Computed properties of Zr2Si3C5 (P3m1)

Zr2Si3C5 was built from Ti2Si3C5 (P3m1; itself made from SiC by substitution) by replacing Ti by Zr.

How was it computed?
PBE: plane-wave DFT, gave the structure
MACE-MPA-0: machine-learned potential, relaxed for itself

Computing times, on virtual CPUs of a shared Intel Xeon (Granite Rapids) server
Method | k-points | One run
PBE | 13×13×3 | 65 s on 1 CPU
MACE-MPA-0 | n/a | under 1 s on 1 CPU
One run is the wall time to compute the 10-atom cell from scratch, at fixed geometry with those k-points, plus any analysis of its bands, orbitals and charges, which differs between methods.

A machine-learned potential finds that this structure, once disturbed, distorts and gains at least 189 meV per atom. The formation energy's elemental references include diamond-cubic C. In PBE, the conduction edge lies off the points of symmetry and was only roughly located, which at times puts the electron mass 10% or more off. In PBE, the valence edge lies off the points of symmetry and was only roughly located, which at times puts the hole mass 10% or more off.

Where are the atoms?
data_Zr2Si3C5
_symmetry_space_group_name_H-M 'P3m1'
_symmetry_Int_Tables_number 156
_cell_length_a 3.281
_cell_length_b 3.281
_cell_length_c 13.762
_cell_angle_alpha 90
_cell_angle_beta 90
_cell_angle_gamma 120
loop_
_atom_site_label
_atom_site_fract_x
_atom_site_fract_y
_atom_site_fract_z
C1 0 0 0.919
C2 0.6667 0.3333 0.3786
C3 0.3333 0.6667 0.1474
C4 0 0 0.5592
C5 0.3333 0.6667 0.7415
Si1 0 0 0.4189
Si2 0 0 0.7839
Si3 0.3333 0.6667 0.6016
Zr1 0.3333 0.6667 0.9867
Zr2 0.6667 0.3333 0.2131

Zr has 4 C at 2.10 to 2.28 Å; Si has 4 C at 1.86 to 1.98 Å.

What does the calculation predict?
Property | Method and value
Band gap (eV) | PBE gives 0.79
Formation energy (eV/atom) | PBE gives −0.083, MACE-MPA-0 gives −0.039
Volume per atom (Å³) | PBE gives 12.83, MACE-MPA-0 gives 12.87
Harmonic-mean electron mass (m_e) | PBE gives 0.541
Harmonic-mean hole mass (m_e) | PBE gives 1.30

In PBE the gap is indirect; the valence edge is mainly C p; the conduction edge is mainly Zr d.

What is known of its stability?
At 0 K, MACE-MPA-0 finds it unstable, with imaginary vibration at the zone centre (down to 45i cm⁻¹).